Crystal record: HfTiMoCu (F-43m)

The starting structure is a calculated one from the Alexandria database (agm001292151).

r2SCAN: meta-GGA DFT (our DFT code), gave the structure
HSE06: hybrid DFT (our DFT code), relaxed for itself

Computing times, on virtual CPUs of a shared Intel Xeon server
Method | k-points | One run
r2SCAN (our DFT code) | 10×10×10 | 58 s on 1 CPU
r2SCAN+rVV10 (our DFT code) | 10×10×10 | 36 s on 1 CPU
MS1 (VASP) | 10×10×10 | not given
HSE06 (our DFT code) | 8×8×8 | 88 s on 4 CPUs
One run is the wall time to compute the 4-atom cell from scratch, at fixed geometry with those k-points, plus any analysis of its bands, orbitals and charges, which differs between methods.

The plasma energy is the unscreened one, from the bands' slopes on the Fermi surface, which was sampled on a fine grid of its own, and not on the k-mesh. It is not the plasmon's energy, which is shifted by transitions between bands. Among metals that have been measured, Drude fits to optical data mostly come within 10% of such values for simple and noble metals. They are up to about 40% lower for transition metals and their compounds, and lower still for strongly correlated ones. Spin-orbit coupling can matter with Hf: in tests on metals with 5d elements, it lowered the plasma energy by 5% typically and 17% at most. The resistivity is only the part that phonons cause in a perfect, ordered crystal, by the Boltzmann equation with harmonic phonons and no thermal expansion. In tests, half of 74 compounds measured 1.1 to 2 times r2SCAN's value, or 1.2 to 2.1 times PBEsol's, in part from their defects. A quarter measured more, carbides often several times as much, and a few about a third less than was computed. Spin-orbit coupling is left out, and can matter with Hf: in tests with Ta, W, Re, Ir and Pt, leaving it out put the resistivity 4 to 36% low. HSE06 tends to make a metal's bands too wide and its moments too large, so a GGA is often nearer to measurement.

The crystal is cubic, F-43m (No. 216), with a = 6.371 Å. Its sites are Ti 4b (0, 0, 1/2); Cu 4d (1/4, 1/4, 3/4); Mo 4c (1/4, 1/4, 1/4); Hf 4a (0, 0, 0).

At 0 K, r2SCAN finds no imaginary vibration in a supercell of 256 atoms.

Method | Formation energy (eV/atom) | Volume per atom (Å³) | Resistivity from phonons at 300 K (mean over directions), in μΩ cm | Drude plasma energy (mean over directions), in eV
r2SCAN | −0.086 | 16.16 | 19.3 | 4.55
HSE06 | −0.023 | 16.23 | n/a | n/a

It has no band gap in r2SCAN. It has none in HSE06 either.